Relaxed structures: SrF2

One point defect at a time was put into SrF2: F vacancy; F interstitial. The perfect cell has 24 atoms. Its lattice was held, and the atoms relaxed.

A neutral F vacancy in SrF2 (Fm-3m), 24-atom cell, spin-polarized, relaxed in PBEsol (GPAW):
{"group": "F-43m", "cell": {"a": 11.529}, "sites": [["F", "4a", 0, 0, 0], ["F", "4b", 0, 0, 0.5], ["F", "4c", 0.25, 0.25, 0.25], ["F", "24f", 0, 0, 0.2505], ["F", "24g", 0.0009, 0.25, 0.75], ["Sr", "16e", 0.1239, 0.1239, 0.6239], ["Sr", "16e", 0.1248, 0.1248, 0.1248]]}

A neutral F interstitial in SrF2 (Fm-3m), 24-atom cell, spin-polarized, relaxed in PBEsol (GPAW):
{"group": "Fm-3m", "cell": {"a": 11.529}, "sites": [["F", "4b", 0, 0, 0.5], ["F", "32f", 0.1244, 0.1244, 0.1244], ["F", "32f", 0.1288, 0.1288, 0.3712], ["Sr", "8c", 0.25, 0.25, 0.25], ["Sr", "24e", 0, 0, 0.2527]]}
